Relaxed structures: W6Mo

Biaxial strain was applied to W6Mo in the (0001) plane. Positive strain is tensile. Indices refer to the conventional cell of the ordered crystal (R-3). On the cubic axes of the simpler crystal in which Mo and W aren't told apart, (0001) is of the type {111}. The atoms and the rest of the lattice relaxed, so that the only stress is the imposed one.

W6Mo (R-3), relaxed in r2SCAN (VASP):
{"group": "R-3", "cell": {"a": 11.87, "c": 2.742}, "sites": [["Mo", "3a", 0, 0, 0], ["W", "18f", 0.0476, 0.8095, 0.6677]]}

W6Mo (R-3), +1.5% biaxial strain in the (0001) plane, relaxed in r2SCAN (VASP):
{"group": "R-3", "cell": {"a": 12.048, "c": 2.712}, "sites": [["Mo", "3a", 0, 0, 0], ["W", "18f", 0.0476, 0.8095, 0.6678]]}

W6Mo (R-3), +1.5% biaxial strain in the (0001) plane, relaxed in PBE (VASP):
{"group": "R-3", "cell": {"a": 12.093, "c": 2.722}, "sites": [["Mo", "3a", 0, 0, 0], ["W", "18f", 0.0476, 0.8095, 0.6677]]}

W6Mo (R-3), +3% biaxial strain in the (0001) plane, relaxed in r2SCAN (VASP):
{"group": "R-3", "cell": {"a": 12.226, "c": 2.685}, "sites": [["Mo", "3a", 0, 0, 0], ["W", "18f", 0.0477, 0.8094, 0.6678]]}

W6Mo (R-3), +3% biaxial strain in the (0001) plane, relaxed in PBE (VASP):
{"group": "R-3", "cell": {"a": 12.272, "c": 2.695}, "sites": [["Mo", "3a", 0, 0, 0], ["W", "18f", 0.0477, 0.8095, 0.6678]]}

W6Mo (R-3), +4.5% biaxial strain in the (0001) plane, relaxed in r2SCAN (VASP):
{"group": "R-3", "cell": {"a": 12.404, "c": 2.662}, "sites": [["Mo", "3a", 0, 0, 0], ["W", "18f", 0.0477, 0.2384, 0.668]]}

W6Mo (R-3), +4.5% biaxial strain in the (0001) plane, relaxed in PBE (VASP):
{"group": "R-3", "cell": {"a": 12.45, "c": 2.67}, "sites": [["Mo", "3a", 0, 0, 0], ["W", "18f", 0.0477, 0.8094, 0.6679]]}

W6Mo (R-3), +4.5% biaxial strain in the (0001) plane, other dimensions held, relaxed in r2SCAN (VASP):
{"group": "R-3", "cell": {"a": 12.404, "c": 2.742}, "sites": [["Mo", "3a", 0, 0, 0], ["W", "18f", 0.0477, 0.8093, 0.6677]]}

W6Mo (R-3), +4.5% biaxial strain in the (0001) plane, other dimensions held, relaxed in PBE (VASP):
{"group": "R-3", "cell": {"a": 12.45, "c": 2.753}, "sites": [["Mo", "3a", 0, 0, 0], ["W", "18f", 0.0477, 0.8093, 0.6676]]}
